Hf2ZrMoO8 (Pmm2)

Hf2ZrMoO8 was modelled from Hf2ZrTiO8 (Pmm2; itself made from ZrO2 by substitution) by replacing Ti by Mo.

Structure relaxed by PBE in the program GPAW. Also run on that structure: PBEsol (VASP). Relaxed separately: the machine-learned potential PET-OMat-S.

Computing times, on virtual CPUs of a shared server
Method | k-points | One run
PBE (GPAW) | 9×9×3 | 4 min on 8 CPUs
PBEsol (VASP) | 9×9×3 | not given
PET-OMat-S | n/a | under 1 s on 1 CPU
One run is the wall time to compute the 12-atom cell from scratch, at fixed geometry with those k-points, plus any analysis of its bands, orbitals and charges, which differs between methods.

The spins were started parallel, and another order may lie lower.

{"space_group": "Pmm2 (No. 25)", "abc_angstrom": [3.581, 3.582, 10.258], "angles": [90, 90, 90], "sites": [["O", "1c", 0.5, 0, 0.8539], ["O", "1c", 0.5, 0, 0.6056], ["O", "1b", 0, 0.5, 0.6379], ["O", "1b", 0, 0.5, 0.893], ["O", "1c", 0.5, 0, 0.3622], ["O", "1c", 0.5, 0, 0.1063], ["O", "1b", 0, 0.5, 0.146], ["O", "1b", 0, 0.5, 0.3951], ["Mo", "1a", 0, 0, 0.5001], ["Zr", "1d", 0.5, 0.5, 0.253], ["Hf", "1a", 0, 0, 0.9998], ["Hf", "1d", 0.5, 0.5, 0.7469]]}

Property | Method and value
Band gap (eV) | PBE gives 0.52, PBEsol gives 0.33
Formation energy (eV/atom) | PBE gives −2.942
Spin moment per atom (μB) | PBE gives 0.17, PBEsol gives 0.17
Volume per atom (Å³) | PBE gives 10.96, PET-OMat-S gives 11.04
Bulk modulus (GPa) | PET-OMat-S gives 175

In PBE the valence edge is mainly Mo d and O p; the conduction edge is mainly Mo d.

At 0 K, PET-OMat-S finds no imaginary vibration in a supercell of 48 atoms.